Relaxed structures: Cd2MgSeTe2

Biaxial strain was applied to Cd2MgSeTe2 in the (0001) plane. Positive strain is tensile. Indices refer to the conventional cell of the ordered crystal (P3m1). The atoms and the rest of the lattice relaxed, so that the only stress is the imposed one.

Cd2MgSeTe2 (P3m1), -1% biaxial strain in the (0001) plane, relaxed in PBE (VASP):
{"group": "P3m1", "cell": {"a": 4.513, "c": 11.191}, "sites": [["Cd", "1a", 0, 0, 0.0139], ["Cd", "1c", "2/3", "1/3", 0.6621], ["Mg", "1b", "1/3", "2/3", 0.3193], ["Se", "1b", "1/3", "2/3", 0.0881], ["Te", "1a", 0, 0, 0.7589], ["Te", "1c", "2/3", "1/3", 0.4078]]}

Cd2MgSeTe2 (P3m1), +1% biaxial strain in the (0001) plane, relaxed in PBE (VASP):
{"group": "P3m1", "cell": {"a": 4.604, "c": 11.016}, "sites": [["Cd", "1a", 0, 0, 0.0162], ["Cd", "1c", "2/3", "1/3", 0.6645], ["Mg", "1b", "1/3", "2/3", 0.3211], ["Se", "1b", "1/3", "2/3", 0.0862], ["Te", "1a", 0, 0, 0.7567], ["Te", "1c", "2/3", "1/3", 0.4053]]}

Cd2MgSeTe2 (P3m1), +2% biaxial strain in the (0001) plane, relaxed in PBE (VASP):
{"group": "P3m1", "cell": {"a": 4.65, "c": 10.931}, "sites": [["Cd", "1a", 0, 0, 0.0173], ["Cd", "1c", "2/3", "1/3", 0.6657], ["Mg", "1b", "1/3", "2/3", 0.322], ["Se", "1b", "1/3", "2/3", 0.0853], ["Te", "1a", 0, 0, 0.7556], ["Te", "1c", "2/3", "1/3", 0.4041]]}

Cd2MgSeTe2 (P3m1), +2% biaxial strain in the (0001) plane, other dimensions held, relaxed in PBE (VASP):
{"group": "P3m1", "cell": {"a": 4.65, "c": 11.102}, "sites": [["Cd", "1a", 0, 0, 0.0158], ["Cd", "1c", "2/3", "1/3", 0.6648], ["Mg", "1b", "1/3", "2/3", 0.3212], ["Se", "1b", "1/3", "2/3", 0.0864], ["Te", "1a", 0, 0, 0.7563], ["Te", "1c", "2/3", "1/3", 0.4055]]}
